Relaxed structures: TiGeSi2N4O2

The amount of Cl in TiGeSi2N4O2 was varied, by putting it in place of one O atom (next to 2 Si) in cells of 30 and 20 atoms. In each cell the atoms and the lattice relaxed.

Cl substituting for O (next to 2 Si) in TiGeSi2N4O2 (P1), 16.7% Cl, relaxed in PBE (VASP):
30
Lattice="-4.8029 -5.1663 2.8812 0.024 -5.0676 -5.6892 4.8317 -5.1988 2.8704" pbc="T T T"
O 0.114 -6.453 -4.314
N -2.554 -9.636 -2.172
N 2.58 -9.583 -2.171
Ge -2.984 -11.444 -1.915
Ti 3.188 -11.43 -1.883
Cl -0.014 -4.354 -1.425
O 0 -9.162 -1.185
Si -1.601 -8.858 -0.903
Si 1.602 -8.889 -0.904
N -1.914 -7.152 -0.77
N 1.984 -12.364 -0.692
N -1.895 -12.317 -0.716
N 1.953 -7.204 -0.735
N 2.398 -4.542 0.634
N -2.442 -4.448 0.648
N 1.992 -9.682 0.657
N -1.963 -9.579 0.655
Ge 1.772 -6.295 0.845
Ge 1.745 -11.539 0.926
Ti -1.637 -6.23 0.893
Ti -1.576 -11.492 0.983
O 0.099 -6.263 1.417
O 0.113 -11.797 1.569
Si -2.715 -8.895 2.021
Si 2.662 -8.893 2.028
N -2.727 -7.218 2.15
N 2.742 -7.212 2.103
Si -3.223 -3.783 2.067
Si 3.165 -3.789 2.055
O -0.016 -9.293 4.854

Cl substituting for O (next to 2 Si) in TiGeSi2N4O2 (P1), 25% Cl, relaxed in PBE (VASP):
20
Lattice="-0.0086 -0.0615 5.7519 -4.892 -5.0928 -2.8612 4.9491 -5.1378 -2.8758" pbc="T T T"
N -2.886 -7.152 -3.583
N 2.951 -7.143 -3.644
N -2.482 -4.478 -2.219
N 2.464 -4.418 -2.202
Ge -3.105 -6.235 -2.008
Ti 3.293 -6.215 -1.982
Cl 0.015 -9.485 -1.388
O -0.02 -3.971 -1.088
Si -1.634 -3.697 -0.861
Si 1.593 -3.726 -0.853
N -2.128 -7.164 -0.763
N 2.179 -7.212 -0.741
N 2.039 -4.558 0.664
N -2.05 -4.46 0.653
Ge 1.797 -6.429 0.889
Ti -1.626 -6.39 0.952
O 0.117 -6.716 1.381
O 0.096 -1.132 1.395
Si -2.792 -3.756 2.016
Si 2.707 -3.757 2.036
